Relaxed structures: Ti2CGe

One point defect at a time was put into Ti2CGe: C vacancy; Ti vacancy; C interstitial. The perfect cell has 32 atoms. Its lattice was held, and the atoms relaxed.

A neutral C vacancy in Ti2CGe (P63/mmc), 32-atom cell, relaxed in r2SCAN (VASP):
{"group": "P-3m1", "cell": {"a": 6.178, "c": 12.896}, "sites": [["C", "1a", 0, 0, 0], ["C", "3e", 0, 0.5, 0], ["C", "3f", 0, 0.5, 0.5], ["Ge", "2d", "1/3", "2/3", 0.2485], ["Ge", "6i", 0.1664, 0.3328, 0.7497], ["Ti", "2d", "1/3", "2/3", 0.5889], ["Ti", "2d", "1/3", "2/3", 0.9112], ["Ti", "6i", 0.1666, 0.3331, 0.0896], ["Ti", "6i", 0.1716, 0.3432, 0.4086]]}

A neutral C vacancy in Ti2CGe (P63/mmc), 32-atom cell, relaxed in PBEsol (VASP):
{"group": "P-3m1", "cell": {"a": 6.112, "c": 12.867}, "sites": [["C", "1a", 0, 0, 0], ["C", "3e", 0, 0.5, 0], ["C", "3f", 0, 0.5, 0.5], ["Ge", "2d", "1/3", "2/3", 0.2486], ["Ge", "6i", 0.1664, 0.3327, 0.7497], ["Ti", "2d", "1/3", "2/3", 0.5888], ["Ti", "2d", "1/3", "2/3", 0.9114], ["Ti", "6i", 0.1666, 0.3331, 0.0894], ["Ti", "6i", 0.1714, 0.3427, 0.409]]}

A neutral Ti vacancy in Ti2CGe (P63/mmc), 32-atom cell, relaxed in r2SCAN (VASP):
{"group": "P3m1", "cell": {"a": 6.178, "c": 12.896}, "sites": [["C", "1c", "2/3", "1/3", 0.0009], ["C", "1c", "2/3", "1/3", 0.5026], ["C", "3d", 0.1672, 0.3344, 0.0006], ["C", "3d", 0.1733, 0.3466, 0.4961], ["Ge", "1a", 0, 0, 0.2511], ["Ge", "1b", "1/3", "2/3", 0.749], ["Ge", "3d", 0.3226, 0.1613, 0.748], ["Ge", "3d", 0.5035, 0.007, 0.2508], ["Ti", "1a", 0, 0, 0.9121], ["Ti", "1b", "1/3", "2/3", 0.0911], ["Ti", "1b", "1/3", "2/3", 0.4059], ["Ti", "3d", 0.0036, 0.5018, 0.5877], ["Ti", "3d", 0.3265, 0.1632, 0.4153], ["Ti", "3d", 0.3336, 0.1668, 0.0897], ["Ti", "3d", 0.5004, 0.0007, 0.9111]]}

A neutral Ti vacancy in Ti2CGe (P63/mmc), 32-atom cell, relaxed in PBEsol (VASP):
{"group": "P3m1", "cell": {"a": 6.112, "c": 12.867}, "sites": [["C", "1c", "2/3", "1/3", 0.0008], ["C", "1c", "2/3", "1/3", 0.5021], ["C", "3d", 0.1671, 0.3343, 0.0005], ["C", "3d", 0.1721, 0.3443, 0.497], ["Ge", "1a", 0, 0, 0.2512], ["Ge", "1b", "1/3", "2/3", 0.7489], ["Ge", "3d", 0.323, 0.1615, 0.7475], ["Ge", "3d", 0.5026, 0.0052, 0.2509], ["Ti", "1a", 0, 0, 0.9124], ["Ti", "1b", "1/3", "2/3", 0.0905], ["Ti", "1b", "1/3", "2/3", 0.4071], ["Ti", "3d", 0.0032, 0.5016, 0.5874], ["Ti", "3d", 0.3271, 0.1636, 0.4151], ["Ti", "3d", 0.3336, 0.1668, 0.0894], ["Ti", "3d", 0.5002, 0.0005, 0.9114]]}

A neutral C interstitial in Ti2CGe (P63/mmc), 32-atom cell, relaxed in r2SCAN (VASP):
{"group": "P3m1", "cell": {"a": 6.178, "c": 12.896}, "sites": [["C", "1c", "2/3", "1/3", 0.489], ["C", "1c", "2/3", "1/3", 0.6934], ["C", "1c", "2/3", "1/3", 0.9981], ["C", "3d", 0.1666, 0.3331, 0.4991], ["C", "3d", 0.1672, 0.3344, 0.0001], ["Ge", "1a", 0, 0, 0.2485], ["Ge", "1b", "1/3", "2/3", 0.7502], ["Ge", "3d", 0.0017, 0.5009, 0.2493], ["Ge", "3d", 0.3152, 0.1576, 0.7491], ["Ti", "1a", 0, 0, 0.5894], ["Ti", "1a", 0, 0, 0.9121], ["Ti", "1b", "1/3", "2/3", 0.0891], ["Ti", "1b", "1/3", "2/3", 0.4115], ["Ti", "3d", 0.001, 0.5005, 0.9101], ["Ti", "3d", 0.3315, 0.1657, 0.4091], ["Ti", "3d", 0.3342, 0.1671, 0.089], ["Ti", "3d", 0.5036, 0.0072, 0.5903]]}

A neutral C interstitial in Ti2CGe (P63/mmc), 32-atom cell, relaxed in PBEsol (VASP):
{"group": "P3m1", "cell": {"a": 6.112, "c": 12.867}, "sites": [["C", "1c", "2/3", "1/3", 0.4895], ["C", "1c", "2/3", "1/3", 0.6878], ["C", "1c", "2/3", "1/3", 0.999], ["C", "3d", 0.1662, 0.3324, 0.4991], ["C", "3d", 0.1671, 0.3341, 0.0003], ["Ge", "1a", 0, 0, 0.2487], ["Ge", "1b", "1/3", "2/3", 0.7506], ["Ge", "3d", 0.002, 0.501, 0.2494], ["Ge", "3d", 0.3163, 0.1582, 0.7494], ["Ti", "1a", 0, 0, 0.5893], ["Ti", "1a", 0, 0, 0.9126], ["Ti", "1b", "1/3", "2/3", 0.0889], ["Ti", "1b", "1/3", "2/3", 0.4115], ["Ti", "3d", 0.0006, 0.5003, 0.911], ["Ti", "3d", 0.3313, 0.1657, 0.4093], ["Ti", "3d", 0.3341, 0.1671, 0.0889], ["Ti", "3d", 0.503, 0.0059, 0.5898]]}
